Relaxed structures: CsAgCl3

One point defect at a time was put into CsAgCl3: Cl vacancy (5-fold site); Ag vacancy (6-fold site). The perfect cell has 40 atoms. Its lattice was held, and the atoms relaxed.

CsAgCl3 (I4/mmm), relaxed in r2SCAN:
{"group": "I4/mmm", "cell": {"a": 7.248, "c": 10.628}, "sites": [["Ag", "2a", 0, 0, 0], ["Ag", "2b", 0, 0, 0.5], ["Cl", "4e", 0, 0, 0.2287], ["Cl", "8h", 0.2388, 0.2388, 0.5], ["Cs", "4d", 0, 0.5, 0.25]]}

CsAgCl3 (I4/mmm), relaxed in PBEsol:
{"group": "I4/mmm", "cell": {"a": 7.153, "c": 10.419}, "sites": [["Ag", "2a", 0, 0, 0], ["Ag", "2b", 0, 0, 0.5], ["Cl", "4e", 0, 0, 0.2319], ["Cl", "8h", 0.241, 0.241, 0.5], ["Cs", "4d", 0, 0.5, 0.25]]}

CsAgCl3 (I4/mmm), relaxed in r2SCAN+SOC:
{"group": "I4/mmm", "cell": {"a": 7.248, "c": 10.625}, "sites": [["Ag", "2a", 0, 0, 0], ["Ag", "2b", 0, 0, 0.5], ["Cl", "4e", 0, 0, 0.2287], ["Cl", "8h", 0.2388, 0.2388, 0.5], ["Cs", "4d", 0, 0.5, 0.25]]}

A neutral Cl vacancy (5-fold site) in CsAgCl3 (I4/mmm), 40-atom cell, relaxed in r2SCAN:
{"group": "I4/mmm", "cell": {"a": 10.25, "c": 21.256}, "sites": [["Ag", "4e", 0, 0, 0.1289], ["Ag", "4e", 0, 0, 0.379], ["Ag", "8g", 0, 0.5, 0.124], ["Cl", "2b", 0, 0, 0.5], ["Cl", "4c", 0, 0.5, 0], ["Cl", "4d", 0, 0.5, 0.25], ["Cl", "4e", 0, 0, 0.2609], ["Cl", "16n", 0, 0.2371, 0.1212], ["Cl", "16n", 0, 0.2577, 0.3775], ["Cs", "8f", 0.25, 0.25, 0.25], ["Cs", "8h", 0.2455, 0.2455, 0.5]]}

A neutral Cl vacancy (5-fold site) in CsAgCl3 (I4/mmm), 40-atom cell, relaxed in PBEsol:
{"group": "I4mm", "cell": {"a": 10.115, "c": 20.838}, "sites": [["Ag", "2a", 0, 0, 0.2541], ["Ag", "2a", 0, 0, 0.5041], ["Ag", "2a", 0, 0, 0.7463], ["Ag", "2a", 0, 0, 0.9963], ["Ag", "4b", 0, 0.5, 0.0012], ["Ag", "4b", 0, 0.5, 0.2493], ["Cl", "2a", 0, 0, 0.3856], ["Cl", "2a", 0, 0, 0.6252], ["Cl", "2a", 0, 0, 0.8649], ["Cl", "4b", 0, 0.5, 0.1253], ["Cl", "4b", 0, 0.5, 0.3752], ["Cl", "8d", 0, 0.2385, 0.2462], ["Cl", "8d", 0, 0.2386, 0.0043], ["Cl", "8d", 0, 0.2566, 0.7477], ["Cl", "8d", 0, 0.2566, 0.5028], ["Cs", "8c", 0.2454, 0.2454, 0.6252], ["Cs", "8c", 0.25, 0.25, 0.3753]]}

A neutral Cl vacancy (5-fold site) in CsAgCl3 (I4/mmm), 40-atom cell, relaxed in r2SCAN+SOC:
{"group": "I4/mmm", "cell": {"a": 10.25, "c": 21.25}, "sites": [["Ag", "4e", 0, 0, 0.1289], ["Ag", "4e", 0, 0, 0.379], ["Ag", "8g", 0, 0.5, 0.124], ["Cl", "2b", 0, 0, 0.5], ["Cl", "4c", 0, 0.5, 0], ["Cl", "4d", 0, 0.5, 0.25], ["Cl", "4e", 0, 0, 0.2609], ["Cl", "16n", 0, 0.2372, 0.1212], ["Cl", "16n", 0, 0.2577, 0.3775], ["Cs", "8f", 0.25, 0.25, 0.25], ["Cs", "8h", 0.2455, 0.2455, 0.5]]}

A neutral Ag vacancy (6-fold site) in CsAgCl3 (I4/mmm), 40-atom cell, relaxed in r2SCAN:
{"group": "I4/mmm", "cell": {"a": 10.25, "c": 21.256}, "sites": [["Ag", "2b", 0, 0, 0.5], ["Ag", "4c", 0, 0.5, 0], ["Ag", "4d", 0, 0.5, 0.25], ["Ag", "4e", 0, 0, 0.2482], ["Cl", "4e", 0, 0, 0.1354], ["Cl", "4e", 0, 0, 0.3614], ["Cl", "8g", 0, 0.5, 0.115], ["Cl", "8i", 0, 0.2679, 0], ["Cl", "8j", 0, 0.2304, 0.5], ["Cl", "16n", 0, 0.2622, 0.2499], ["Cs", "16m", 0.2467, 0.2467, 0.1239]]}

A neutral Ag vacancy (6-fold site) in CsAgCl3 (I4/mmm), 40-atom cell, relaxed in PBEsol:
{"group": "I4/mmm", "cell": {"a": 10.115, "c": 20.838}, "sites": [["Ag", "2b", 0, 0, 0.5], ["Ag", "4c", 0, 0.5, 0], ["Ag", "4d", 0, 0.5, 0.25], ["Ag", "4e", 0, 0, 0.248], ["Cl", "4e", 0, 0, 0.1343], ["Cl", "4e", 0, 0, 0.3621], ["Cl", "8g", 0, 0.5, 0.1176], ["Cl", "8i", 0, 0.2667, 0], ["Cl", "8j", 0, 0.2327, 0.5], ["Cl", "16n", 0, 0.2604, 0.2498], ["Cs", "16m", 0.2465, 0.2465, 0.1235]]}

A neutral Ag vacancy (6-fold site) in CsAgCl3 (I4/mmm), 40-atom cell, relaxed in r2SCAN+SOC:
{"group": "I4/mmm", "cell": {"a": 10.25, "c": 21.25}, "sites": [["Ag", "2b", 0, 0, 0.5], ["Ag", "4c", 0, 0.5, 0], ["Ag", "4d", 0, 0.5, 0.25], ["Ag", "4e", 0, 0, 0.2482], ["Cl", "4e", 0, 0, 0.1354], ["Cl", "4e", 0, 0, 0.3614], ["Cl", "8g", 0, 0.5, 0.1151], ["Cl", "8i", 0, 0.268, 0], ["Cl", "8j", 0, 0.2304, 0.5], ["Cl", "16n", 0, 0.2621, 0.2499], ["Cs", "16m", 0.2467, 0.2467, 0.1239]]}
